Relaxed structures: MgScZr

One point defect at a time was put into MgScZr: Zr-on-Sc antisite; Sc-on-Zr antisite; O interstitial. The perfect cell has 24 atoms. Its lattice was held, and the atoms relaxed.

MgScZr (P4/nmm), relaxed in PBEsol:
{"group": "P4/nmm", "origin": 2, "cell": {"a": 3.185, "c": 13.352}, "sites": [["Mg", "2c", 0.25, 0.25, 0.5814], ["Sc", "2c", 0.25, 0.25, 0.2464], ["Zr", "2c", 0.25, 0.25, 0.9161]]}

A neutral Zr-on-Sc antisite in MgScZr (P4/nmm), 24-atom cell, relaxed in r2SCAN:
{"group": "I4mm", "cell": {"a": 6.471, "c": 26.821}, "sites": [["Mg", "2a", 0, 0, 0.2898], ["Mg", "2a", 0, 0, 0.7888], ["Mg", "4b", 0, 0.5, 0.2897], ["Mg", "8c", 0.2484, 0.2484, 0.2102], ["Sc", "2a", 0, 0, 0.6243], ["Sc", "4b", 0, 0.5, 0.1247], ["Sc", "8c", 0.2497, 0.2497, 0.8755], ["Zr", "2a", 0, 0, 0.1235], ["Zr", "2a", 0, 0, 0.4571], ["Zr", "2a", 0, 0, 0.9576], ["Zr", "4b", 0, 0.5, 0.4576], ["Zr", "8c", 0.2489, 0.2489, 0.0431]]}

A neutral Zr-on-Sc antisite in MgScZr (P4/nmm), 24-atom cell, relaxed in PBEsol:
{"group": "I4mm", "cell": {"a": 6.371, "c": 26.704}, "sites": [["Mg", "2a", 0, 0, 0.291], ["Mg", "2a", 0, 0, 0.79], ["Mg", "4b", 0, 0.5, 0.2909], ["Mg", "8c", 0.2485, 0.2485, 0.2089], ["Sc", "2a", 0, 0, 0.6232], ["Sc", "4b", 0, 0.5, 0.1235], ["Sc", "8c", 0.2496, 0.2496, 0.8768], ["Zr", "2a", 0, 0, 0.122], ["Zr", "2a", 0, 0, 0.458], ["Zr", "2a", 0, 0, 0.9584], ["Zr", "4b", 0, 0.5, 0.4583], ["Zr", "8c", 0.2494, 0.2494, 0.0423]]}

A neutral Sc-on-Zr antisite in MgScZr (P4/nmm), 24-atom cell, relaxed in r2SCAN:
{"group": "I4mm", "cell": {"a": 6.471, "c": 26.821}, "sites": [["Mg", "2a", 0, 0, 0.2899], ["Mg", "2a", 0, 0, 0.7893], ["Mg", "4b", 0, 0.5, 0.2895], ["Mg", "8c", 0.2497, 0.2497, 0.2104], ["Sc", "2a", 0, 0, 0.1241], ["Sc", "2a", 0, 0, 0.4583], ["Sc", "2a", 0, 0, 0.6245], ["Sc", "4b", 0, 0.5, 0.1244], ["Sc", "8c", 0.2483, 0.2483, 0.8751], ["Zr", "2a", 0, 0, 0.9568], ["Zr", "4b", 0, 0.5, 0.4579], ["Zr", "8c", 0.2492, 0.2492, 0.0429]]}

A neutral Sc-on-Zr antisite in MgScZr (P4/nmm), 24-atom cell, relaxed in PBEsol:
{"group": "I4mm", "cell": {"a": 6.371, "c": 26.704}, "sites": [["Mg", "2a", 0, 0, 0.2912], ["Mg", "2a", 0, 0, 0.7904], ["Mg", "4b", 0, 0.5, 0.2907], ["Mg", "8c", 0.2496, 0.2496, 0.2093], ["Sc", "2a", 0, 0, 0.1228], ["Sc", "2a", 0, 0, 0.4587], ["Sc", "2a", 0, 0, 0.6232], ["Sc", "4b", 0, 0.5, 0.1232], ["Sc", "8c", 0.2481, 0.2481, 0.8764], ["Zr", "2a", 0, 0, 0.9575], ["Zr", "4b", 0, 0.5, 0.4585], ["Zr", "8c", 0.2497, 0.2497, 0.0421]]}

A neutral O interstitial in MgScZr (P4/nmm), 24-atom cell, relaxed in r2SCAN:
{"group": "I4mm", "cell": {"a": 6.471, "c": 26.821}, "sites": [["Mg", "2a", 0, 0, 0.4706], ["Mg", "2a", 0, 0, 0.9702], ["Mg", "4b", 0, 0.5, 0.4707], ["Mg", "8c", 0.2493, 0.2493, 0.0495], ["O", "2a", 0, 0, 0.2181], ["Sc", "2a", 0, 0, 0.1372], ["Sc", "2a", 0, 0, 0.636], ["Sc", "4b", 0, 0.5, 0.1341], ["Sc", "8c", 0.2494, 0.2494, 0.385], ["Zr", "2a", 0, 0, 0.3025], ["Zr", "2a", 0, 0, 0.8012], ["Zr", "4b", 0, 0.5, 0.3039], ["Zr", "8c", 0.2496, 0.2496, 0.7168]]}

A neutral O interstitial in MgScZr (P4/nmm), 24-atom cell, relaxed in PBEsol:
{"group": "I4mm", "cell": {"a": 6.371, "c": 26.704}, "sites": [["Mg", "2a", 0, 0, 0.4693], ["Mg", "2a", 0, 0, 0.9691], ["Mg", "4b", 0, 0.5, 0.4695], ["Mg", "8c", 0.2494, 0.2494, 0.0504], ["O", "2a", 0, 0, 0.2184], ["Sc", "2a", 0, 0, 0.1377], ["Sc", "2a", 0, 0, 0.6368], ["Sc", "4b", 0, 0.5, 0.1352], ["Sc", "8c", 0.2497, 0.2497, 0.384], ["Zr", "2a", 0, 0, 0.3023], ["Zr", "2a", 0, 0, 0.8012], ["Zr", "4b", 0, 0.5, 0.3032], ["Zr", "8c", 0.2488, 0.2488, 0.7174]]}
